Relaxed structures: Na4NpO5

In Na4NpO5, one O atom in 20 (6-fold site) was replaced by P or Cl. All runs used one cell of 40 atoms, in which the atoms and the lattice relaxed.

Na4NpO5 (I4/m), spin-polarized, relaxed in PBEsol:
{"group": "I4/m", "cell": {"a": 7.532, "c": 4.584}, "sites": [["Na", "8h", 0.1017, 0.6984, 0.5], ["Np", "2a", 0, 0, 0], ["O", "2b", 0, 0, 0.5], ["O", "8h", 0.0762, 0.7458, 0]]}

P substituting for O (6-fold site) in Na4NpO5 (I4/m), 1 in 20, spin-polarized, relaxed in PBEsol:
{"group": "I4/m", "cell": {"a": 10.822, "c": 9.443}, "sites": [["Na", "8h", 0.0989, 0.2076, 0], ["Na", "8h", 0.1133, 0.2136, 0.5], ["Na", "16i", 0.0875, 0.7047, 0.2515], ["Np", "4c", 0, 0.5, 0], ["Np", "4e", 0, 0, 0.2314], ["O", "2a", 0, 0, 0], ["O", "4d", 0, 0.5, 0.25], ["O", "8h", 0.084, 0.6645, 0], ["O", "8h", 0.0847, 0.6628, 0.5], ["O", "16i", 0.0912, 0.161, 0.2367], ["P", "2b", 0, 0, 0.5]]}

Cl substituting for O (6-fold site) in Na4NpO5 (I4/m), 1 in 20, spin-polarized, relaxed in PBEsol:
{"group": "I4/m", "cell": {"a": 10.674, "c": 9.551}, "sites": [["Cl", "2b", 0, 0, 0.5], ["Na", "8h", 0.1032, 0.2064, 0], ["Na", "8h", 0.116, 0.2123, 0.5], ["Na", "16i", 0.0922, 0.7012, 0.2507], ["Np", "4c", 0, 0.5, 0], ["Np", "4e", 0, 0, 0.2273], ["O", "2a", 0, 0, 0], ["O", "4d", 0, 0.5, 0.25], ["O", "8h", 0.0832, 0.6681, 0], ["O", "8h", 0.0837, 0.6696, 0.5], ["O", "16i", 0.0916, 0.1637, 0.241]]}
